Computed properties of Ru2CoCuAl4 (Pmmm)

The starting structure is that of RuAl (Pm-3m), with 1/4 of the Ru replaced by Co and 1/4 of the Ru replaced by Cu in one ordered arrangement.

How was it computed?
We optimised the atoms and lattice with plane-wave PBE in GPAW, keeping the symmetry. For comparison we relaxed it with the machine-learned potential MACE-MPA-0.

Computing times, on virtual CPUs of a shared server
Method | k-points | One run
PBE (GPAW) | 13×10×5 | 1.8 min on 8 CPUs
r2SCAN (VASP) | 13×10×5 | not given
MACE-MPA-0 | n/a | under 1 s on 1 CPU
One run is the wall time to compute the 8-atom cell from scratch, at fixed geometry with those k-points, plus any analysis of its bands, orbitals and charges, which differs between methods.

The density of states is a broadened average over interpolated bands, and can be 20% or more from the value at the Fermi level itself. The properties listed below are for a state with no moment on Co.

Where are the atoms?
data_Ru2CoCuAl4
_symmetry_space_group_name_H-M 'Pmmm'
_symmetry_Int_Tables_number 47
_cell_length_a 3.025
_cell_length_b 4.149
_cell_length_c 8.323
_cell_angle_alpha 90
_cell_angle_beta 90
_cell_angle_gamma 90
loop_
_atom_site_label
_atom_site_fract_x
_atom_site_fract_y
_atom_site_fract_z
Al1 0 0 0
Al2 0 0.5 0.2641
Al3 0 0 0.5
Co1 0.5 0.5 0.5
Cu1 0.5 0.5 0
Ru1 0.5 0 0.2457

What is known of its stability?
At 0 K, MACE-MPA-0 finds no imaginary vibration in a supercell of 64 atoms.

What does the calculation predict?
Method | Formation energy (eV/atom) | Volume per atom (Å³) | Bulk modulus (GPa) | Density of states at E_F (states/eV per atom)
PBE | −0.572 | 13.06 | n/a | 0.35
MACE-MPA-0 | −0.609 | 12.98 | 188 | n/a

It has no band gap in PBE, and the states at the Fermi level are mainly Ru d and Co d.